Relaxed structures: Si6C5Ge

In Si6C5Ge, every Si atom was replaced by Sn or Pb. Each began in the structure of Si6C5Ge, and the atoms and the lattice relaxed within its symmetry.

Si6C5Ge (Pmm2), relaxed in PBEsol (GPAW):
{"group": "Pmm2", "cell": {"a": 3.089, "b": 9.963, "c": 4.538}, "sites": [["C", "1d", 0.5, 0.5, 0.4904], ["C", "2g", 0, 0.3489, 0.9935], ["C", "2h", 0.5, 0.1922, 0.4943], ["Ge", "1a", 0, 0, 0.9809], ["Si", "1b", 0, 0.5, 0.7385], ["Si", "1c", 0.5, 0, 0.3784], ["Si", "2g", 0, 0.2039, 0.731], ["Si", "2h", 0.5, 0.3445, 0.2371]]}

Sn6C5Ge (Pmm2), relaxed in PBEsol (GPAW):
{"group": "Pmm2", "cell": {"a": 3.607, "b": 11.2, "c": 5.202}, "sites": [["C", "1d", 0.5, 0.5, 0.4932], ["C", "2g", 0, 0.3461, 0.997], ["C", "2h", 0.5, 0.1854, 0.4985], ["Ge", "1a", 0, 0, 0.9894], ["Sn", "1b", 0, 0.5, 0.739], ["Sn", "1c", 0.5, 0, 0.3378], ["Sn", "2g", 0, 0.1955, 0.7361], ["Sn", "2h", 0.5, 0.3411, 0.2387]]}

Pb6C5Ge (Pmm2), relaxed in PBEsol (GPAW):
{"group": "Pmm2", "cell": {"a": 3.777, "b": 11.672, "c": 5.465}, "sites": [["C", "1d", 0.5, 0.5, 0.4932], ["C", "2g", 0, 0.3457, 0.9966], ["C", "2h", 0.5, 0.1835, 0.4996], ["Ge", "1a", 0, 0, 0.9913], ["Pb", "1b", 0, 0.5, 0.7388], ["Pb", "1c", 0.5, 0, 0.3308], ["Pb", "2g", 0, 0.1937, 0.7386], ["Pb", "2h", 0.5, 0.3405, 0.2383]]}
